Relaxed structures: MgNi6Ga8

One point defect at a time was put into MgNi6Ga8: Mg-on-Ga antisite (6-fold site); Ni-on-Ga antisite (11-fold site); Ni interstitial. The perfect cell has 30 atoms. Its lattice was held, and the atoms relaxed.

A neutral Mg-on-Ga antisite (6-fold site) in MgNi6Ga8 (R-3), 30-atom cell, relaxed in r2SCAN:
{"group": "R3", "cell": {"a": 7.036, "c": 28.999}, "sites": [["Ga", "3a", 0, 0, 0.1664], ["Ga", "3a", 0, 0, 0.3335], ["Ga", "3a", 0, 0, 0.6669], ["Ga", "9b", 0.0012, 0.3394, 0.2258], ["Ga", "9b", 0.0015, 0.6722, 0.9404], ["Ga", "9b", 0.0078, 0.3409, 0.7263], ["Ga", "9b", 0.0084, 0.6749, 0.4409], ["Mg", "3a", 0, 0, 0.5001], ["Mg", "3a", 0, 0, 0.8336], ["Mg", "3a", 0, 0, 0.9996], ["Ni", "9b", 0, 0.678, 0.1915], ["Ni", "9b", 0.0001, 0.3224, 0.1419], ["Ni", "9b", 0.0003, 0.6576, 0.0241], ["Ni", "9b", 0.0096, 0.3334, 0.3092]]}

A neutral Mg-on-Ga antisite (6-fold site) in MgNi6Ga8 (R-3), 30-atom cell, relaxed in PBEsol:
{"group": "R3", "cell": {"a": 7.02, "c": 28.948}, "sites": [["Ga", "3a", 0, 0, 0.1663], ["Ga", "3a", 0, 0, 0.3336], ["Ga", "3a", 0, 0, 0.6669], ["Ga", "9b", 0.0015, 0.3397, 0.2258], ["Ga", "9b", 0.0019, 0.6724, 0.9404], ["Ga", "9b", 0.0086, 0.3417, 0.7262], ["Ga", "9b", 0.0092, 0.6755, 0.4409], ["Mg", "3a", 0, 0, 0.5001], ["Mg", "3a", 0, 0, 0.8338], ["Mg", "3a", 0, 0, 0.9994], ["Ni", "9b", 0, 0.3224, 0.1419], ["Ni", "9b", 0, 0.6781, 0.1914], ["Ni", "9b", 0.0003, 0.6575, 0.0241], ["Ni", "9b", 0.0098, 0.3334, 0.3092]]}

A neutral Ni-on-Ga antisite (11-fold site) in MgNi6Ga8 (R-3), 30-atom cell, relaxed in r2SCAN:
30
Lattice="-3.5179 -6.0932 0 7.0358 0 0 -3.5179 -2.0311 9.6663" pbc="T T T"
Ni 1.098 -6.083 0.683
Ni -2.319 -4.02 0.687
Ni 1.21 -2.075 0.679
Ga -1.238 -6.104 1.741
Ga 2.384 -4.102 1.724
Ga -1.155 -1.977 1.708
Ga 1.132 -6.046 3.099
Ga -2.297 -4.048 3.103
Ga 1.163 -2.085 3.1
Ni -1.195 -6.152 4.142
Ni 2.408 -4.07 4.143
Ni -1.206 -1.971 4.096
Mg -0.021 -4.022 4.945
Ga -3.536 -6.147 4.954
Ga 3.574 -2.044 4.96
Ni 1.199 -6.139 5.504
Ni -2.418 -4.097 5.509
Ni 1.237 -1.982 5.509
Ni -1.166 -2.033 6.549
Ga -1.151 -6.062 6.578
Ga 2.315 -4.073 6.58
Ga 1.235 -6.232 7.893
Ga -2.275 -3.91 7.877
Ga 1.057 -2.03 7.878
Ni -1.211 -6.021 8.957
Ni 2.306 -4.132 8.959
Ni -1.116 -2.028 9.012
Mg 3.486 -2.032 9.603
Ga -3.511 -6.075 9.66
Ga 0.011 -4.072 9.663

A neutral Ni-on-Ga antisite (11-fold site) in MgNi6Ga8 (R-3), 30-atom cell, relaxed in PBEsol:
30
Lattice="-3.5101 -6.0797 0 7.0203 0 0 -3.5101 -2.0266 9.6492" pbc="T T T"
Ga 0.008 -4.035 0
Ni 1.095 -6.07 0.679
Ni -2.314 -4.013 0.683
Ni 1.207 -2.069 0.676
Ga -1.241 -6.093 1.739
Ga 2.382 -4.097 1.721
Ga -1.152 -1.966 1.705
Ga 1.124 -6.03 3.092
Ga -2.289 -4.037 3.097
Ga 1.163 -2.086 3.094
Ni -1.192 -6.139 4.136
Ni 2.403 -4.061 4.136
Ni -1.205 -1.965 4.088
Ga -3.53 -6.139 4.949
Mg -0.024 -4.007 4.947
Ga 3.574 -2.04 4.963
Ni 1.194 -6.118 5.49
Ni -2.417 -4.097 5.496
Ni 1.244 -1.977 5.496
Ni -1.165 -2.027 6.537
Ga -1.147 -6.048 6.568
Ga 2.31 -4.065 6.571
Ga 1.24 -6.226 7.874
Ga -2.266 -3.895 7.859
Ga 1.044 -2.023 7.858
Ni -1.21 -6.005 8.941
Ni 2.301 -4.127 8.945
Ni -1.113 -2.023 9.001
Ga 0.012 -4.064 9.644
Mg 3.475 -2.027 9.576

A neutral Ni interstitial in MgNi6Ga8 (R-3), 30-atom cell, relaxed in r2SCAN:
{"group": "R-3", "cell": {"a": 7.036, "c": 28.999}, "sites": [["Ga", "6c", 0, 0, 0.0837], ["Ga", "6c", 0, 0, 0.4122], ["Ga", "18f", 0.003, 0.6734, 0.6907], ["Ga", "18f", 0.0082, 0.3498, 0.475], ["Mg", "6c", 0, 0, 0.2509], ["Ni", "3b", 0, 0, 0.5], ["Ni", "18f", 0.002, 0.3426, 0.7252], ["Ni", "18f", 0.0082, 0.3246, 0.5584]]}

A neutral Ni interstitial in MgNi6Ga8 (R-3), 30-atom cell, relaxed in PBEsol:
{"group": "R-3", "cell": {"a": 7.02, "c": 28.948}, "sites": [["Ga", "6c", 0, 0, 0.084], ["Ga", "6c", 0, 0, 0.4118], ["Ga", "18f", 0.0036, 0.6745, 0.6907], ["Ga", "18f", 0.008, 0.3245, 0.8084], ["Mg", "6c", 0, 0, 0.2508], ["Ni", "3b", 0, 0, 0.5], ["Ni", "18f", 0.0022, 0.3429, 0.7252], ["Ni", "18f", 0.0086, 0.3243, 0.5584]]}
